Relaxed structures: SnS2

Biaxial strain was applied to a sheet of SnS2 in its plane. Positive strain is tensile. Only the atoms relaxed in the strained cells.

A sheet of SnS2, -2.4% biaxial strain in its plane, relaxed in r2SCAN (VASP):
3
Lattice="3.5816 0 0 -1.7908 3.1017 0 0 0 15.9664" pbc="T T F"
S 1.791 1.034 6.491
Sn 0 0 7.983
S 0 2.068 9.476

A sheet of SnS2, -2.4% biaxial strain in its plane, relaxed in PBEsol (VASP):
3
Lattice="3.5568 0 0 -1.7784 3.0803 0 0 0 15.9664" pbc="T T F"
S 1.778 1.027 6.478
Sn 0 0 7.983
S 0 2.054 9.489

A sheet of SnS2, -2.4% biaxial strain in its plane, relaxed in LDA (GPAW):
3
Lattice="3.5237 0 0 -1.7619 3.0516 0 0 0 15.9664" pbc="T T F"
S 1.762 1.017 6.485
Sn 0 0 7.983
S 0 2.034 9.481

A sheet of SnS2, -1.2% biaxial strain in its plane, relaxed in r2SCAN (VASP):
3
Lattice="3.6256 0 0 -1.8128 3.1399 0 0 0 15.9664" pbc="T T F"
S 1.813 1.047 6.506
Sn 0 0 7.983
S 0 2.093 9.461

A sheet of SnS2, -1.2% biaxial strain in its plane, relaxed in PBEsol (VASP):
3
Lattice="3.6006 0 0 -1.8003 3.1182 0 0 0 15.9664" pbc="T T F"
S 1.8 1.039 6.493
Sn 0 0 7.983
S 0 2.079 9.474

A sheet of SnS2, -1.2% biaxial strain in its plane, relaxed in LDA (GPAW):
3
Lattice="3.567 0 0 -1.7835 3.0891 0 0 0 15.9664" pbc="T T F"
S 1.784 1.03 6.501
Sn 0 0 7.983
S 0 2.059 9.466

A sheet of SnS2, +1.2% biaxial strain in its plane, relaxed in r2SCAN (VASP):
3
Lattice="3.7137 0 0 -1.8568 3.2161 0 0 0 15.9664" pbc="T T F"
S 1.857 1.072 6.536
Sn 0 0 7.983
S 0 2.144 9.43

A sheet of SnS2, +1.2% biaxial strain in its plane, relaxed in PBEsol (VASP):
3
Lattice="3.688 0 0 -1.844 3.1939 0 0 0 15.9664" pbc="T T F"
S 1.844 1.065 6.524
Sn 0 0 7.983
S 0 2.129 9.442

A sheet of SnS2, +1.2% biaxial strain in its plane, relaxed in LDA (GPAW):
3
Lattice="3.6537 0 0 -1.8268 3.1642 0 0 0 15.9664" pbc="T T F"
S 1.827 1.055 6.532
Sn 0 0 7.983
S 0 2.109 9.434

A sheet of SnS2, +2.4% biaxial strain in its plane, relaxed in r2SCAN (VASP):
3
Lattice="3.7577 0 0 -1.8788 3.2543 0 0 0 15.9664" pbc="T T F"
S 1.879 1.085 6.551
Sn 0 0 7.983
S 0 2.17 9.415

A sheet of SnS2, +2.4% biaxial strain in its plane, relaxed in PBEsol (VASP):
3
Lattice="3.7318 0 0 -1.8659 3.2318 0 0 0 15.9664" pbc="T T F"
S 1.866 1.077 6.54
Sn 0 0 7.983
S 0 2.155 9.427

A sheet of SnS2, +2.4% biaxial strain in its plane, relaxed in LDA (GPAW):
3
Lattice="3.697 0 0 -1.8485 3.2017 0 0 0 15.9664" pbc="T T F"
S 1.849 1.067 6.548
Sn 0 0 7.983
S 0 2.134 9.418
